Relaxed structures from a DFT study of W on Ti's site in TiO2 (P42/mnm)

They can include metastable forms and reference structures, such as a clean host or a free molecule. Learned potentials proposed many of the starting structures, and made any amorphous part.

A periodic cell (O52Ti25W, charge +2), relaxed in r2SCAN:
78
Lattice="9.1927 0 -2.9531 0 4.5963 -8.8593 4.5963 9.1927 0" pbc="T T T"
O 8.292 5.495 -10.394
Ti 6.825 6.949 -10.338
O 10.103 8.284 -10.335
O 8.307 10.081 -10.328
Ti 11.451 11.473 -10.303
O 10.096 12.89 -10.34
Ti 4.602 4.599 -8.865
O 1.375 5.97 -8.858
O 6 5.994 -8.863
O 10.589 5.99 -8.873
O 3.198 7.789 -8.863
O 7.8 7.787 -8.863
Ti 4.592 9.224 -8.861
O 6.002 10.585 -8.86
O 10.596 10.586 -8.85
O 7.809 12.382 -8.862
O 12.399 12.393 -8.87
Ti 9.206 4.591 -8.775
Ti 9.206 9.142 -8.849
O 5.501 3.697 -7.378
O 3.698 5.498 -7.39
O 8.299 5.489 -7.385
Ti 2.346 6.921 -7.357
Ti 6.886 6.899 -7.384
O 5.495 8.297 -7.386
O 10.099 8.285 -7.378
O 3.695 10.094 -7.386
O 8.306 10.083 -7.383
O 12.898 10.091 -7.375
Ti 6.968 11.446 -7.389
Ti 11.49 11.509 -7.373
O 5.497 12.891 -7.438
O 3.192 3.2 -5.91
O 7.801 3.192 -5.895
Ti 4.59 4.612 -5.925
Ti 9.175 4.58 -5.868
O 5.994 5.996 -5.904
O 10.59 5.992 -5.905
O 3.203 7.797 -5.904
O 7.801 7.79 -5.908
Ti 4.612 9.214 -5.942
Ti 9.212 9.178 -5.89
O 5.991 10.596 -5.916
O 10.6 10.588 -5.902
O 8.291 0.894 -4.373
Ti 2.309 2.269 -4.443
Ti 6.823 2.35 -4.424
O 0.898 3.695 -4.433
O 5.485 3.706 -4.428
O 10.098 3.693 -4.426
O 3.692 5.503 -4.435
O 8.299 5.491 -4.424
Ti 2.299 6.893 -4.423
Ti 6.915 6.891 -4.434
Ti 11.453 6.871 -4.444
O 5.497 8.296 -4.429
O 10.094 8.291 -4.421
O 8.292 10.09 -4.435
W 9.195 0.011 -2.952
O 5.982 1.407 -2.951
O 3.198 3.202 -2.962
O 7.791 3.203 -2.953
Ti 4.585 4.658 -2.962
O 5.992 6.001 -2.95
O 12.416 7.814 -2.953
Ti 4.604 9.185 -3.033
O 1.396 1.392 -2.94
Ti 9.205 4.557 -2.946
O 10.595 5.998 -2.948
O 3.204 7.797 -2.941
O 7.792 7.795 -2.949
Ti 9.189 9.188 -2.945
O 3.697 0.899 -1.471
Ti 2.349 2.325 -1.515
O 5.485 3.708 -1.485
O 3.69 5.503 -1.475
Ti 6.959 6.837 -1.474
O 5.495 8.292 -1.421

A periodic cell (O52Ti25W), relaxed in r2SCAN:
78
Lattice="9.1927 0 -2.9531 0 4.5963 -8.8593 4.5963 9.1927 0" pbc="T T T"
O 8.205 5.5 -10.356
O 10.104 8.263 -10.355
O 10.111 12.894 -10.35
Ti 6.872 6.96 -10.337
O 8.337 10.082 -10.342
Ti 11.462 11.444 -10.297
Ti 9.232 4.618 -8.956
Ti 4.622 4.599 -8.871
O 1.37 5.948 -8.854
O 5.986 6.002 -8.853
O 10.603 5.984 -8.881
O 3.197 7.783 -8.869
O 7.799 7.796 -8.869
Ti 9.217 9.141 -8.887
O 6.026 10.561 -8.877
O 10.602 10.585 -8.868
O 7.835 12.362 -8.862
O 12.394 12.385 -8.877
Ti 4.614 9.222 -8.812
O 5.504 3.696 -7.385
O 3.696 5.488 -7.394
O 8.304 5.506 -7.397
Ti 2.36 6.93 -7.376
Ti 6.88 6.87 -7.381
O 5.503 8.295 -7.388
O 10.115 8.278 -7.391
O 3.7 10.1 -7.391
O 8.308 10.054 -7.395
O 12.892 10.09 -7.391
Ti 7.008 11.494 -7.393
Ti 11.549 11.511 -7.383
O 5.515 12.787 -7.407
Ti 9.156 4.577 -5.979
O 3.216 3.188 -5.904
O 7.791 3.206 -5.92
Ti 4.608 4.595 -5.913
O 5.995 5.995 -5.916
O 10.598 5.993 -5.912
O 3.207 7.787 -5.916
O 7.807 7.785 -5.91
Ti 9.203 9.187 -5.912
O 6.014 10.574 -5.905
O 10.588 10.591 -5.92
Ti 4.646 9.209 -5.845
O 8.287 0.992 -4.419
Ti 2.254 2.274 -4.437
Ti 6.798 2.284 -4.426
O 0.91 3.691 -4.437
O 5.495 3.723 -4.432
O 10.101 3.68 -4.435
O 3.689 5.499 -4.437
O 8.3 5.486 -4.441
Ti 11.439 6.85 -4.443
Ti 2.308 6.892 -4.434
Ti 6.922 6.918 -4.437
O 5.499 8.274 -4.431
O 10.105 8.291 -4.432
O 8.298 10.081 -4.442
O 5.966 1.417 -2.964
O 3.2 3.195 -2.957
Ti 9.176 4.558 -3.01
O 6.004 5.982 -2.957
O 10.603 5.997 -2.958
O 7.815 7.777 -2.973
O 12.432 7.831 -2.974
Ti 9.176 9.181 -2.954
O 1.405 1.394 -2.95
O 7.774 3.218 -2.948
Ti 4.59 4.636 -2.94
O 3.2 7.794 -2.947
Ti 4.573 9.165 -2.869
O 3.69 0.885 -1.476
Ti 2.333 2.341 -1.526
O 5.464 3.696 -1.482
O 3.698 5.515 -1.474
Ti 6.923 6.817 -1.478
O 5.597 8.278 -1.474
W 4.604 9.187 -0.007

A periodic cell (O52Ti25W, charge +1, atomic moments summing to 0.9 μB), relaxed in r2SCAN:
78
Lattice="9.1927 0 -2.9531 0 4.5963 -8.8593 4.5963 9.1927 0" pbc="T T T"
O 8.284 5.496 -10.373
Ti 6.865 6.919 -10.33
O 10.099 8.29 -10.336
O 8.305 10.091 -10.325
Ti 11.461 11.468 -10.301
O 10.095 12.892 -10.336
Ti 4.606 4.598 -8.864
O 1.377 5.978 -8.855
O 5.999 5.992 -8.851
O 10.591 5.993 -8.866
O 3.193 7.794 -8.857
O 7.803 7.789 -8.853
Ti 4.604 9.212 -8.874
O 6.001 10.59 -8.853
O 7.807 12.387 -8.853
O 12.396 12.393 -8.863
Ti 9.206 4.604 -8.778
Ti 9.204 9.147 -8.85
O 10.596 10.588 -8.844
O 5.5 3.699 -7.369
O 3.697 5.496 -7.386
O 8.295 5.494 -7.375
Ti 2.343 6.915 -7.362
Ti 6.884 6.897 -7.378
O 5.495 8.297 -7.379
O 10.097 8.289 -7.376
O 3.692 10.092 -7.381
O 8.303 10.087 -7.377
O 12.893 10.092 -7.375
Ti 6.958 11.459 -7.393
Ti 11.488 11.517 -7.372
O 5.484 12.895 -7.426
O 3.19 3.205 -5.904
O 7.804 3.188 -5.893
Ti 4.583 4.612 -5.912
Ti 9.175 4.586 -5.864
O 5.99 5.999 -5.898
O 10.595 5.995 -5.899
O 3.199 7.795 -5.9
O 7.799 7.794 -5.902
Ti 4.605 9.214 -5.948
Ti 9.21 9.189 -5.889
O 5.99 10.601 -5.909
O 10.601 10.586 -5.901
O 8.299 0.897 -4.37
Ti 2.301 2.276 -4.436
Ti 6.831 2.339 -4.415
O 0.896 3.703 -4.426
O 5.487 3.705 -4.428
O 10.096 3.7 -4.419
O 3.691 5.502 -4.428
O 8.294 5.497 -4.422
Ti 2.3 6.892 -4.417
Ti 6.914 6.897 -4.435
Ti 11.457 6.883 -4.429
O 5.498 8.299 -4.426
O 10.096 8.298 -4.418
O 8.291 10.093 -4.431
O 5.983 1.405 -2.951
O 3.193 3.203 -2.958
O 7.791 3.203 -2.951
O 5.989 6.003 -2.95
O 7.792 7.801 -2.95
Ti 4.598 9.185 -3.037
O 1.391 1.4 -2.938
Ti 4.596 4.644 -2.95
Ti 9.199 4.57 -2.94
O 10.595 5.999 -2.945
O 3.198 7.798 -2.94
O 12.412 7.81 -2.942
Ti 9.188 9.195 -2.94
O 3.696 0.899 -1.464
Ti 2.342 2.329 -1.506
O 5.487 3.703 -1.478
O 3.695 5.503 -1.468
Ti 6.945 6.851 -1.481
O 5.503 8.297 -1.428
W 0.01 0.005 -0.004

A periodic cell (O128Ti63W, charge +2), relaxed in r2SCAN:
192
Lattice="-9.1927 -9.1927 0 9.1927 -9.1927 0 0 -9.1927 11.8124" pbc="T T T"
W 0.002 -18.378 0
O -1.406 -15.185 0
Ti 0.001 -13.792 0.001
O -3.203 -12.396 0
O 1.401 -12.392 0
O -5.991 -10.599 -0.001
O -1.399 -10.593 0
O 3.2 -10.593 0
Ti 0 -9.193 0
Ti 4.593 -9.193 0
O -7.822 -7.823 0
O -3.199 -7.793 0
O 5.992 -7.785 0
O -5.999 -6.001 0
O -1.399 -5.994 -0.001
O 3.204 -5.989 0
Ti -4.594 -4.595 -0.001
Ti 4.594 -4.594 -0.001
O -3.191 -3.191 -0.001
O 1.407 -3.2 -0.001
O -0.895 -17.49 1.419
O -8.297 -10.087 1.42
Ti 2.336 -16.056 1.512
Ti -2.352 -16.036 1.48
O -3.703 -14.682 1.478
O 0.903 -14.697 1.472
O -5.491 -12.894 1.479
O -0.9 -12.892 1.478
O 3.701 -12.891 1.476
Ti -6.843 -11.537 1.477
Ti -2.295 -11.491 1.474
Ti 2.299 -11.493 1.474
Ti 6.867 -11.517 1.51
O -3.698 -10.095 1.477
O 0.902 -10.093 1.472
O 5.505 -10.094 1.472
O -5.502 -8.292 1.472
O -0.899 -8.292 1.473
O 3.699 -8.292 1.478
Ti -2.297 -6.893 1.474
Ti 2.296 -6.895 1.471
O -3.697 -5.493 1.475
O 0.902 -5.494 1.476
O -0.9 -3.689 1.472
O -3.189 -16.99 2.95
O 1.391 -16.995 2.939
O -1.395 -15.197 2.949
Ti 4.6 -13.786 2.944
O -7.797 -12.381 2.949
O -6.003 -10.588 2.949
O 7.805 -10.582 2.94
Ti 0.002 -9.193 2.926
Ti 0.006 -18.385 3.048
O 3.199 -15.189 2.959
Ti -4.598 -13.79 2.988
Ti 0.003 -13.789 2.952
O -3.203 -12.395 2.951
O 1.401 -12.393 2.952
O 5.999 -12.388 2.958
O -1.398 -10.593 2.951
O 3.201 -10.594 2.952
Ti -4.592 -9.192 2.953
Ti 4.594 -9.195 2.953
O -3.2 -7.792 2.951
O 1.399 -7.794 2.95
O -1.399 -5.993 2.952
O 3.203 -5.99 2.95
Ti 0 -4.596 2.951
O 0.898 -19.281 4.433
O -0.896 -17.488 4.431
O 3.692 -17.486 4.429
Ti -2.305 -16.079 4.432
O -3.698 -14.688 4.433
O 0.901 -14.694 4.429
O 5.497 -14.686 4.424
O -5.496 -12.89 4.434
O -0.902 -12.893 4.427
O 3.7 -12.891 4.424
O 8.294 -12.884 4.429
Ti -6.886 -11.5 4.433
Ti -2.302 -11.496 4.417
Ti 2.302 -11.494 4.427
O -3.699 -10.095 4.427
O 0.9 -10.092 4.421
O 5.503 -10.092 4.429
O -0.898 -8.294 4.421
O 3.7 -8.291 4.427
Ti -2.3 -6.892 4.426
Ti 2.301 -6.89 4.414
O 0.903 -5.493 4.427
Ti 2.289 -16.099 4.455
Ti 6.91 -11.479 4.454
Ti 0 -9.194 5.85
O 1.398 -21.58 5.906
O -1.393 -19.78 5.914
O 3.196 -19.784 5.907
O -3.195 -16.987 5.906
O 1.396 -16.991 5.913
O -5.996 -15.189 5.909
O -1.397 -15.19 5.906
O 3.199 -15.188 5.903
Ti -4.598 -13.791 5.931
Ti 0.001 -13.789 5.906
Ti 4.6 -13.789 5.88
O -3.198 -12.39 5.909
O 1.399 -12.388 5.905
O 5.997 -12.389 5.902
O -1.395 -10.588 5.898
O 3.197 -10.591 5.906
Ti -4.596 -9.193 5.906
Ti 4.597 -9.193 5.906
O -3.194 -7.795 5.905
O 1.394 -7.798 5.898
O -1.396 -5.998 5.906
Ti 0.001 -4.597 5.905
Ti -0.002 -18.384 5.962
O -0.902 -22.085 7.385
Ti -2.3 -20.688 7.396
Ti 2.301 -20.685 7.386
O -3.699 -19.288 7.385
O 0.899 -19.284 7.39
O -5.502 -17.486 7.382
O -0.899 -17.486 7.391
O 3.7 -17.483 7.384
Ti -6.909 -16.099 7.356
Ti -2.301 -16.084 7.385
Ti 2.303 -16.082 7.396
Ti 6.889 -16.081 7.379
O -8.293 -14.694 7.382
O -3.698 -14.687 7.387
O 0.903 -14.685 7.384
O 5.498 -14.688 7.378
O -5.495 -12.891 7.387
O -0.9 -12.884 7.382
O 3.699 -12.89 7.378
Ti -2.288 -11.479 7.359
Ti 2.309 -11.5 7.379
O -3.691 -10.092 7.382
O 0.898 -10.091 7.379
O -0.895 -8.297 7.38
Ti 4.599 -13.789 8.823
Ti 0.003 -9.197 8.764
Ti 0.001 -22.981 8.86
O -3.202 -21.588 8.861
O 1.4 -21.585 8.86
O -1.398 -19.785 8.861
O 3.201 -19.786 8.86
Ti -4.594 -18.384 8.858
Ti 0 -18.386 8.886
Ti 4.594 -18.386 8.859
O -7.803 -16.996 8.873
O -3.2 -16.984 8.859
O 1.4 -16.986 8.861
O 6.004 -16.989 8.862
O -5.996 -15.189 8.852
O -1.4 -15.186 8.859
O 3.205 -15.183 8.861
O 7.798 -15.197 8.863
Ti -4.594 -13.786 8.867
Ti -0.002 -13.79 8.859
O -3.196 -12.387 8.854
O 1.396 -12.381 8.862
O -1.389 -10.582 8.871
O 3.189 -10.588 8.862
O 0.902 -23.889 10.34
O -0.901 -22.084 10.335
O 3.699 -22.085 10.336
Ti -2.295 -20.683 10.341
Ti 2.299 -20.686 10.338
O -3.698 -19.286 10.334
O 0.901 -19.286 10.339
O 5.504 -19.286 10.339
O -5.503 -17.483 10.339
O -0.901 -17.485 10.339
O 3.7 -17.484 10.335
Ti -6.86 -16.054 10.297
Ti -2.298 -16.086 10.337
Ti 2.296 -16.087 10.338
Ti 6.841 -16.036 10.334
O -3.699 -14.686 10.335
O 0.902 -14.686 10.334
O 5.491 -14.682 10.334
O -0.901 -12.881 10.338
O 3.703 -12.894 10.332
Ti -2.328 -11.516 10.305
Ti 2.348 -11.54 10.332
O 8.297 -17.491 10.391
O 0.895 -10.088 10.391
Ti -4.592 -18.385 11.811
O 1.4 -16.986 11.811
Ti 0 -13.787 11.811
O -1.369 -10.563 11.811

A periodic cell (O128Ti63W), relaxed in r2SCAN:
192
Lattice="-9.1927 -9.1927 0 9.1927 -9.1927 0 0 -9.1927 11.8124" pbc="T T T"
O 1.357 -17.029 0.007
O -1.417 -15.167 0.005
Ti -0.009 -13.796 0.003
O -3.2 -12.391 0.002
O 1.397 -12.394 0.001
O 6.001 -12.382 0.001
O -5.975 -10.608 0.003
O -1.401 -10.592 0.001
Ti -0.002 -9.193 0.001
Ti 4.595 -9.191 0.003
W 9.191 -9.193 0.002
O -3.203 -7.794 0.002
O 1.397 -7.794 0
O -6.005 -6.004 0
O -1.401 -5.992 0
O 3.197 -5.995 -0.001
Ti -4.598 -4.597 0.001
Ti 0.005 -4.59 -0.001
Ti 4.595 -4.596 0
O -0.961 -17.456 1.468
Ti 2.339 -16.052 1.508
Ti -2.326 -16.036 1.483
O -3.707 -14.682 1.485
O 0.9 -14.698 1.474
O -5.491 -12.897 1.485
O -0.899 -12.888 1.48
O 3.697 -12.891 1.475
Ti -6.839 -11.51 1.477
Ti -2.298 -11.489 1.475
Ti 2.296 -11.482 1.474
Ti 6.869 -11.519 1.522
O -8.267 -10.152 1.47
O -3.695 -10.091 1.479
O 0.898 -10.092 1.477
O 5.507 -10.09 1.471
O -5.505 -8.293 1.474
O -0.901 -8.293 1.477
O 3.694 -8.295 1.478
Ti -2.287 -6.892 1.477
Ti 2.293 -6.897 1.473
O -3.699 -5.494 1.475
O 0.897 -5.497 1.477
O -0.898 -3.684 1.471
Ti 0.012 -18.372 2.9
O 1.394 -16.991 2.937
O 1.399 -12.395 2.95
O 7.793 -10.591 2.942
O -3.21 -16.979 2.963
O -1.403 -15.18 2.959
O 3.196 -15.19 2.956
Ti -4.601 -13.791 2.971
Ti 0.003 -13.786 2.954
Ti 4.596 -13.788 2.962
O -7.788 -12.4 2.96
O -3.201 -12.392 2.953
O 5.998 -12.387 2.954
O -5.987 -10.594 2.958
O -1.401 -10.593 2.954
O 3.202 -10.592 2.95
Ti -4.588 -9.189 2.954
Ti -0.002 -9.194 2.973
Ti 4.601 -9.186 2.955
O -3.204 -7.792 2.951
O 1.397 -7.793 2.952
O -1.4 -5.988 2.951
O 3.196 -5.996 2.953
Ti 0.011 -4.589 2.953
O 0.906 -19.287 4.434
O -0.904 -17.479 4.435
O 3.689 -17.488 4.428
Ti -2.29 -16.102 4.435
O -3.698 -14.689 4.442
O 0.898 -14.696 4.429
O 5.495 -14.687 4.421
O -5.498 -12.889 4.442
O -0.902 -12.889 4.429
O 3.698 -12.889 4.421
O 8.293 -12.884 4.429
Ti -6.911 -11.482 4.43
Ti -2.305 -11.498 4.418
Ti 2.291 -11.485 4.428
O -3.698 -10.093 4.429
O 0.899 -10.095 4.429
O 5.501 -10.092 4.43
O -0.904 -8.292 4.428
O 3.693 -8.294 4.43
Ti -2.293 -6.9 4.431
Ti 2.301 -6.891 4.418
O 0.898 -5.498 4.43
Ti 2.284 -16.104 4.457
Ti 6.917 -11.47 4.456
O -1.397 -19.783 5.912
Ti 0.001 -18.384 5.868
Ti 4.595 -18.386 5.907
O -3.204 -16.987 5.912
O 1.398 -16.987 5.912
O 5.988 -16.986 5.9
O -6.002 -15.192 5.911
O -1.401 -15.183 5.915
O 3.194 -15.191 5.9
O 7.793 -15.184 5.904
Ti -4.601 -13.792 5.905
Ti -0.002 -13.789 5.907
Ti 4.598 -13.786 5.909
Ti 9.191 -13.789 5.907
O -7.797 -12.394 5.91
O -3.197 -12.388 5.913
O 1.398 -12.396 5.898
O 5.998 -12.387 5.902
O -5.991 -10.592 5.913
O -1.401 -10.592 5.902
O 3.2 -10.591 5.902
Ti -0.004 -9.194 5.945
Ti 4.595 -9.193 5.907
O 1.394 -7.796 5.902
O -0.901 -22.081 7.384
Ti -2.304 -20.687 7.396
Ti 2.29 -20.678 7.383
O -3.697 -19.285 7.384
O 0.9 -19.287 7.386
O -5.504 -17.487 7.384
O -0.902 -17.484 7.384
O 3.694 -17.485 7.384
Ti -6.92 -16.108 7.358
Ti -2.294 -16.094 7.386
Ti 2.302 -16.081 7.396
Ti 6.907 -16.096 7.385
O -8.296 -14.694 7.384
O -3.701 -14.689 7.393
O 0.898 -14.689 7.385
O 5.495 -14.69 7.372
O -5.498 -12.892 7.393
O -0.901 -12.883 7.385
O 3.695 -12.889 7.372
Ti -2.286 -11.474 7.356
Ti 2.288 -11.477 7.38
O -3.692 -10.091 7.385
O 0.901 -10.099 7.378
O -0.91 -8.292 7.379
Ti -0.001 -18.385 8.84
Ti 4.597 -13.787 8.843
Ti -0.014 -22.989 8.86
O -3.199 -21.582 8.86
O 1.396 -21.59 8.862
O -1.401 -19.785 8.861
O 3.2 -19.787 8.862
Ti -4.606 -18.393 8.859
Ti 4.586 -18.389 8.86
O -7.797 -16.987 8.871
O -3.206 -16.987 8.863
O 1.398 -16.985 8.859
O 5.983 -16.984 8.856
O -6.001 -15.191 8.86
O -1.402 -15.183 8.864
O 3.198 -15.187 8.861
O 7.784 -15.179 8.854
Ti -4.599 -13.791 8.852
Ti -0.006 -13.792 8.86
O -3.199 -12.388 8.858
O 1.4 -12.399 8.854
O -1.398 -10.589 8.876
O 3.206 -10.599 8.851
Ti -0.015 -9.206 8.913
O 0.894 -23.894 10.343
O -0.9 -22.081 10.337
O 3.696 -22.084 10.339
Ti -2.297 -20.681 10.34
Ti 2.284 -20.686 10.336
O -3.697 -19.284 10.335
O 0.897 -19.285 10.336
O 5.502 -19.285 10.339
O -5.511 -17.488 10.342
O -0.901 -17.486 10.337
O 3.692 -17.488 10.334
O 8.263 -17.427 10.345
Ti -6.874 -16.059 10.291
Ti -2.3 -16.096 10.339
Ti 2.294 -16.089 10.338
Ti 6.837 -16.068 10.338
O -3.7 -14.688 10.339
O 0.896 -14.691 10.333
O 5.488 -14.681 10.329
O -0.903 -12.88 10.339
O 3.703 -12.896 10.329
Ti -2.342 -11.527 10.307
Ti 2.319 -11.543 10.333
O 0.957 -10.122 10.345
O 3.2 -19.784 11.811
Ti -4.599 -18.387 11.811
O 5.971 -16.971 11.811
O 1.414 -12.412 11.809
O -1.36 -10.55 11.806

A periodic cell (O128Ti63W, charge +1, atomic moments summing to 0.9 μB), relaxed in r2SCAN:
192
Lattice="-9.1927 -9.1927 0 9.1927 -9.1927 0 0 -9.1927 11.8124" pbc="T T T"
Ti 0.001 -13.789 0
O -3.202 -12.397 0
O 1.4 -12.391 -0.001
O -5.996 -10.596 0.002
O -1.399 -10.593 0
Ti 4.595 -9.193 0.001
O -7.815 -7.815 0.002
O -3.198 -7.795 0
O -5.998 -5.998 0
Ti 4.599 -4.6 0.002
O 1.406 -3.204 0
O -0.898 -17.479 1.449
O -8.311 -10.106 1.439
Ti -2.325 -16.054 1.481
Ti 2.331 -16.064 1.502
O -3.7 -14.687 1.478
O 0.901 -14.693 1.473
O -5.491 -12.894 1.479
O -0.901 -12.891 1.478
O 3.699 -12.891 1.476
Ti -6.847 -11.533 1.474
Ti -2.296 -11.491 1.475
Ti 2.301 -11.492 1.474
Ti 6.876 -11.516 1.502
O -3.698 -10.097 1.477
O 0.902 -10.094 1.472
O 5.503 -10.092 1.472
O -5.498 -8.294 1.473
O -0.899 -8.293 1.472
O 3.7 -8.291 1.476
Ti -2.297 -6.893 1.475
Ti 2.297 -6.896 1.473
O -3.696 -5.495 1.475
O 0.903 -5.497 1.476
O -0.898 -3.696 1.472
O 1.398 -16.996 2.941
Ti 4.599 -13.788 2.946
O -6.004 -10.587 2.948
O 7.8 -10.59 2.943
Ti 0.002 -9.194 2.933
Ti 0.003 -18.38 3.019
O -3.191 -16.989 2.952
O -1.397 -15.192 2.954
O 3.2 -15.189 2.958
Ti -4.591 -13.796 2.977
Ti 0.004 -13.79 2.951
O -7.796 -12.386 2.951
O -3.201 -12.396 2.951
O 1.401 -12.393 2.951
O 5.995 -12.389 2.956
O -1.398 -10.593 2.951
O 3.201 -10.593 2.951
Ti -4.592 -9.193 2.952
Ti 4.599 -9.194 2.952
O -3.199 -7.794 2.951
O 1.4 -7.795 2.95
O -1.398 -5.995 2.951
O 3.202 -5.992 2.95
Ti 0.002 -4.596 2.951
O 0.901 -19.28 4.435
O -0.899 -17.489 4.433
O 3.694 -17.488 4.428
Ti -2.303 -16.083 4.433
Ti 2.291 -16.098 4.447
O -3.699 -14.691 4.435
O 0.901 -14.694 4.428
O 5.499 -14.688 4.425
O -5.497 -12.889 4.43
O -0.901 -12.892 4.428
O 3.699 -12.891 4.427
O 8.294 -12.888 4.429
Ti -6.89 -11.497 4.429
Ti -2.3 -11.497 4.422
Ti 2.303 -11.495 4.425
Ti 6.906 -11.482 4.443
O -3.698 -10.096 4.427
O 0.901 -10.093 4.42
O 5.501 -10.093 4.428
O -0.898 -8.295 4.422
O 3.7 -8.292 4.427
Ti -2.298 -6.894 4.427
Ti 2.303 -6.892 4.42
O 0.903 -5.496 4.428
O -1.395 -19.782 5.911
Ti -0.002 -18.387 5.943
O -3.195 -16.989 5.907
O 1.396 -16.99 5.911
O -5.996 -15.188 5.908
O -1.396 -15.191 5.907
O 3.2 -15.19 5.902
Ti -4.601 -13.788 5.922
Ti 0.001 -13.79 5.905
Ti 4.602 -13.791 5.888
O -7.795 -12.389 5.905
O -3.198 -12.39 5.908
O 1.398 -12.39 5.903
O 5.998 -12.392 5.903
O -5.995 -10.592 5.906
O -1.394 -10.59 5.9
O 3.197 -10.591 5.904
Ti -4.595 -9.194 5.905
Ti 0.002 -9.194 5.865
Ti 4.597 -9.194 5.905
O -3.196 -7.796 5.904
O 1.397 -7.798 5.9
O -1.396 -5.999 5.905
Ti 0.001 -4.597 5.905
O -0.901 -22.084 7.383
Ti -2.301 -20.688 7.39
Ti 2.3 -20.685 7.383
O -3.698 -19.289 7.383
O 0.899 -19.286 7.388
O -5.5 -17.487 7.382
O -0.9 -17.487 7.39
O 3.7 -17.484 7.384
Ti -6.905 -16.098 7.366
Ti -2.302 -16.085 7.384
Ti 2.301 -16.083 7.39
Ti 6.892 -16.084 7.38
O -8.293 -14.692 7.382
O -3.697 -14.689 7.383
O 0.903 -14.688 7.382
O 5.499 -14.691 7.38
O -5.497 -12.891 7.385
O -0.899 -12.886 7.382
O 3.7 -12.89 7.376
Ti -2.289 -11.482 7.367
Ti 2.306 -11.498 7.376
O -3.692 -10.092 7.382
O 0.902 -10.092 7.377
O -0.899 -8.3 7.375
Ti 4.596 -13.786 8.832
Ti 0.002 -9.2 8.787
Ti 0 -22.983 8.859
O -3.2 -21.588 8.86
O 1.4 -21.585 8.859
O -1.399 -19.786 8.861
O 3.201 -19.786 8.859
Ti -4.597 -18.385 8.858
Ti -0.001 -18.386 8.875
Ti 4.594 -18.388 8.858
O -7.799 -16.99 8.868
O -3.2 -16.987 8.859
O 1.4 -16.987 8.859
O 6.006 -16.993 8.862
O -5.993 -15.191 8.854
O -1.399 -15.188 8.859
O 3.203 -15.184 8.859
O 7.798 -15.195 8.86
Ti -4.593 -13.788 8.862
Ti -0.003 -13.791 8.859
O -3.198 -12.39 8.853
O 1.399 -12.389 8.856
O -1.396 -10.584 8.869
O 3.192 -10.592 8.859
O 0.9 -23.884 10.339
O -0.902 -22.084 10.334
O 3.698 -22.085 10.334
Ti -2.295 -20.684 10.338
Ti 2.299 -20.687 10.336
O -3.699 -19.289 10.334
O 0.901 -19.287 10.337
O 5.501 -19.285 10.338
O -5.501 -17.488 10.339
O -0.9 -17.486 10.338
O 3.7 -17.483 10.333
Ti -6.87 -16.06 10.307
Ti -2.3 -16.088 10.336
Ti 2.298 -16.089 10.336
Ti 6.849 -16.046 10.335
O -3.697 -14.689 10.334
O 0.903 -14.689 10.333
O 5.494 -14.687 10.331
O -0.898 -12.887 10.338
O 3.703 -12.895 10.333
Ti -2.325 -11.512 10.312
Ti 2.334 -11.536 10.327
O 8.313 -17.475 10.373
O 0.9 -10.102 10.362
O -1.403 -24.377 11.811
O 3.2 -19.785 11.811
Ti -4.594 -18.387 11.81
Ti 0.001 -18.386 11.81
O 1.4 -16.987 11.811
O 5.997 -16.985 11.808
O -1.398 -15.189 11.811
O 3.204 -15.184 11.811
Ti -4.594 -13.789 11.81
Ti 0.001 -13.791 11.81
O -3.193 -12.389 11.81
O -1.376 -10.573 11.809
W 0.005 -9.193 11.809

A periodic cell (O52Ti25W, charge +2), relaxed in HSE06:
78
Lattice="9.1927 0 -2.9531 0 4.5963 -8.8593 4.5963 9.1927 0" pbc="T T T"
O 8.302 5.487 -10.398
Ti 6.82 6.957 -10.336
O 10.093 8.292 -10.338
O 8.313 10.078 -10.331
Ti 11.451 11.475 -10.296
O 10.09 12.897 -10.34
Ti 4.603 4.599 -8.866
O 1.373 5.967 -8.859
O 6.006 6.003 -8.862
O 10.596 5.995 -8.866
O 3.183 7.776 -8.863
O 7.793 7.784 -8.862
Ti 9.205 9.138 -8.85
Ti 4.591 9.223 -8.861
O 6.015 10.581 -8.862
O 10.607 10.596 -8.854
O 7.808 12.367 -8.862
O 12.392 12.388 -8.863
Ti 9.208 4.592 -8.766
O 5.494 3.705 -7.378
O 3.705 5.49 -7.39
O 8.307 5.482 -7.387
Ti 2.343 6.917 -7.354
Ti 6.883 6.899 -7.382
O 5.488 8.301 -7.384
O 10.091 8.293 -7.38
O 3.705 10.086 -7.385
O 8.313 10.077 -7.384
O 12.905 10.083 -7.374
Ti 6.975 11.439 -7.392
Ti 11.487 11.511 -7.371
O 5.491 12.897 -7.442
O 3.187 3.189 -5.913
O 7.791 3.191 -5.896
Ti 4.59 4.61 -5.928
Ti 9.173 4.579 -5.863
O 6.002 6.003 -5.905
O 10.6 6.003 -5.9
O 3.192 7.786 -5.911
O 7.792 7.784 -5.907
Ti 4.615 9.214 -5.948
Ti 9.213 9.18 -5.887
O 6.001 10.596 -5.915
O 10.605 10.599 -5.9
O 8.3 0.888 -4.367
Ti 2.312 2.268 -4.446
Ti 6.816 2.356 -4.42
O 0.889 3.704 -4.437
O 5.479 3.712 -4.428
O 10.088 3.701 -4.426
O 3.701 5.495 -4.432
O 8.305 5.488 -4.428
Ti 2.299 6.893 -4.423
Ti 6.917 6.89 -4.436
Ti 11.456 6.875 -4.446
O 5.487 8.304 -4.425
O 10.088 8.299 -4.422
O 8.298 10.083 -4.434
W 9.196 0.01 -2.952
O 3.186 3.192 -2.957
O 7.778 3.207 -2.951
Ti 4.586 4.66 -2.961
O 5.999 6.004 -2.95
O 7.786 7.785 -2.95
O 12.417 7.817 -2.952
Ti 4.6 9.187 -3.043
O 1.402 1.398 -2.948
O 5.984 1.422 -2.949
Ti 9.206 4.56 -2.947
O 10.61 6.011 -2.948
O 3.197 7.791 -2.947
Ti 9.188 9.188 -2.944
O 3.703 0.892 -1.471
Ti 2.347 2.323 -1.521
O 5.479 3.71 -1.481
O 3.699 5.495 -1.474
Ti 6.965 6.831 -1.476
O 5.488 8.3 -1.418
